Relaxed structures: LiRhSe2

In LiRhSe2, every Li atom was replaced by Na or K. Each began in the structure of LiRhSe2, and the atoms and the lattice relaxed within its symmetry.

LiRhSe2 (P-3m1), relaxed in MS2 (GPAW):
{"group": "P-3m1", "cell": {"a": 3.744, "c": 5.912}, "sites": [["Li", "1a", 0, 0, 0], ["Rh", "1b", 0, 0, 0.5], ["Se", "2d", "1/3", "2/3", 0.2832]]}

NaRhSe2 (P-3m1), relaxed in MS2 (GPAW):
{"group": "P-3m1", "cell": {"a": 3.771, "c": 6.616}, "sites": [["Na", "1a", 0, 0, 0], ["Rh", "1b", 0, 0, 0.5], ["Se", "2d", "1/3", "2/3", 0.309]]}
